Relaxed structures: BaFeTeO6

Films of BaFeTeO6 with (11-20) faces were cut to different thicknesses. Each has the bulk's composition, and bare surfaces. Indices refer to the conventional cell of the ordered crystal (P312). The in-plane lattice was held at the bulk's, and all atoms relaxed.

BaFeTeO6 (P312), spin-polarized, relaxed in r2SCAN:
{"group": "P312", "cell": {"a": 5.169, "c": 5.78}, "sites": [["Ba", "1a", 0, 0, 0], ["Fe", "1d", "1/3", "2/3", 0.5], ["O", "6l", 0.3919, 0.0017, 0.6897], ["Te", "1f", "2/3", "1/3", 0.5]]}

The (11-20) surface of BaFeTeO6 (P312), 5.1 Å film, spin-polarized, relaxed in r2SCAN:
18
Lattice="5.8051 0 0 0 8.8172 0 0 0 17.6207" pbc="T T F"
O 4.354 2.453 6.547
O 3.893 6.103 6.712
Fe 3.412 1.443 7.447
O 4.476 8.734 7.38
O 2.043 0.105 7.691
Ba 5.592 4.367 7.847
Te 3.139 7.363 7.769
O 2.052 2.736 8.075
O 1.603 6.372 8.32
O 4.202 1.964 9.301
O 3.753 7.145 9.545
Ba 0.213 8.776 9.774
Te 2.666 2.955 9.851
O 3.762 4.513 9.929
O 1.329 4.325 10.241
Fe 2.393 5.852 10.173
O 1.912 1.695 10.909
O 1.451 6.862 11.074

The (11-20) surface of BaFeTeO6 (P312), 5.1 Å film, spin-polarized, relaxed in PBEsol:
18
Lattice="5.7385 0 0 0 8.8199 0 0 0 17.6207" pbc="T T F"
O 4.33 2.462 6.58
O 3.896 6.102 6.708
O 4.442 8.759 7.366
Fe 3.371 1.437 7.458
O 2.007 0.118 7.698
Te 3.106 7.358 7.761
Ba 5.521 4.356 7.868
O 2.025 2.736 8.068
O 1.56 6.362 8.297
O 4.178 1.952 9.324
O 3.713 7.146 9.553
Ba 0.218 8.766 9.753
Te 2.633 2.948 9.86
O 3.731 4.527 9.923
Fe 2.367 5.847 10.162
O 1.297 4.349 10.255
O 1.843 1.692 10.913
O 1.408 6.872 11.041

The (11-20) surface of BaFeTeO6 (P312), 7.6 Å film, spin-polarized, relaxed in r2SCAN:
27
Lattice="5.8051 0 0 0 8.8172 0 0 0 20.1668" pbc="T T F"
O 2.185 6.358 6.146
O 4.166 2.566 6.719
O 3.918 8.776 6.775
Fe 3.233 1.477 7.532
Te 2.691 7.43 7.499
Ba 0.085 4.502 7.707
O 1.796 0.218 7.973
O 2.078 2.77 8.334
O 4.09 6.748 8.563
O 1.564 6.532 8.818
O 4.049 1.511 9.262
O 4.12 4.265 9.678
Te 2.903 2.849 10.083
Fe 2.903 5.829 10.083
Ba 0 8.458 10.083
O 1.685 4.265 10.489
O 1.756 1.511 10.905
O 4.241 6.532 11.348
O 1.715 6.748 11.604
O 3.727 2.77 11.832
O 4.009 0.218 12.194
Ba 5.72 4.502 12.459
Fe 2.572 1.477 12.635
Te 3.114 7.43 12.668
O 1.639 2.566 13.447
O 1.887 8.776 13.392
O 3.62 6.358 14.021

The (11-20) surface of BaFeTeO6 (P312), 7.6 Å film, spin-polarized, relaxed in PBEsol:
27
Lattice="5.7385 0 0 0 8.8199 0 0 0 20.1668" pbc="T T F"
O 2.133 6.356 6.147
O 4.175 2.566 6.731
O 3.911 8.791 6.768
Fe 3.233 1.473 7.538
Te 2.668 7.433 7.496
Ba 0.108 4.491 7.755
O 1.791 0.238 7.983
O 2.079 2.779 8.308
O 4.078 6.728 8.553
O 1.538 6.546 8.839
O 4.037 1.502 9.268
O 4.105 4.276 9.716
Te 2.869 2.842 10.083
Fe 2.869 5.83 10.083
Ba 0 8.448 10.083
O 1.633 4.276 10.451
O 1.702 1.502 10.899
O 4.201 6.546 11.328
O 1.661 6.728 11.614
O 3.66 2.779 11.859
O 3.948 0.238 12.183
Ba 5.63 4.491 12.412
Fe 2.506 1.473 12.629
Te 3.07 7.433 12.671
O 1.563 2.566 13.436
O 1.827 8.791 13.398
O 3.605 6.356 14.02

The (11-20) surface of BaFeTeO6 (P312), 10.2 Å film, spin-polarized, relaxed in r2SCAN:
36
Lattice="5.8051 0 0 0 8.8172 0 0 0 22.7128" pbc="T T F"
O 3.717 6.189 6.275
O 4.071 2.632 6.655
O 4.324 0.02 7.127
Fe 3.214 1.481 7.484
Ba 5.681 4.479 7.547
Te 3.116 7.36 7.517
O 1.93 0.041 7.65
O 1.759 6.292 8.339
O 1.888 2.676 8.362
O 4.126 6.937 9.068
O 4.048 1.695 9.312
O 3.91 4.397 9.52
Ba 0.138 8.743 9.745
Te 2.787 2.887 10.055
Fe 2.902 5.823 10.091
O 1.718 4.44 10.582
O 2.03 7.185 10.947
O 1.686 1.669 10.99
O 4.119 6.078 11.723
O 3.775 2.776 11.766
O 4.087 0.032 12.131
Fe 2.903 1.414 12.622
Te 3.018 7.296 12.658
Ba 5.668 4.334 12.967
O 1.895 8.806 13.193
O 1.757 6.103 13.4
O 1.679 2.528 13.645
O 4.047 1.884 14.374
O 3.917 7.085 14.351
O 3.875 4.449 15.063
Ba 0.124 0.071 15.166
Te 2.689 2.951 15.196
Fe 2.591 5.889 15.229
O 1.481 4.429 15.586
O 1.734 7.041 16.058
O 2.088 1.781 16.438

The (11-20) surface of BaFeTeO6 (P312), 10.2 Å film, spin-polarized, relaxed in PBEsol:
36
Lattice="5.7385 0 0 0 8.8199 0 0 0 22.7128" pbc="T T F"
O 3.722 6.185 6.275
O 4.062 2.636 6.681
O 4.292 0.043 7.112
Fe 3.183 1.474 7.486
Te 3.087 7.359 7.512
Ba 5.609 4.482 7.558
O 1.901 0.056 7.662
O 1.868 2.677 8.342
O 1.717 6.288 8.322
O 4.097 6.935 9.077
O 4.022 1.673 9.323
O 3.89 4.408 9.523
Ba 0.146 8.742 9.739
Te 2.757 2.882 10.054
Fe 2.872 5.819 10.087
O 1.691 4.46 10.58
O 1.997 7.177 10.928
O 1.634 1.673 10.993
O 4.105 6.083 11.72
O 3.742 2.767 11.784
O 4.047 0.05 12.133
Fe 2.867 1.409 12.626
Te 2.981 7.292 12.659
Ba 5.593 4.332 12.974
O 1.849 8.818 13.189
O 1.716 6.083 13.39
O 1.641 2.525 13.636
O 4.022 1.878 14.391
O 3.871 7.087 14.371
O 3.838 4.466 15.051
Ba 0.129 0.072 15.155
Te 2.651 2.949 15.201
Fe 2.555 5.884 15.227
O 1.446 4.453 15.6
O 1.677 7.046 16.032
O 2.016 1.775 16.438
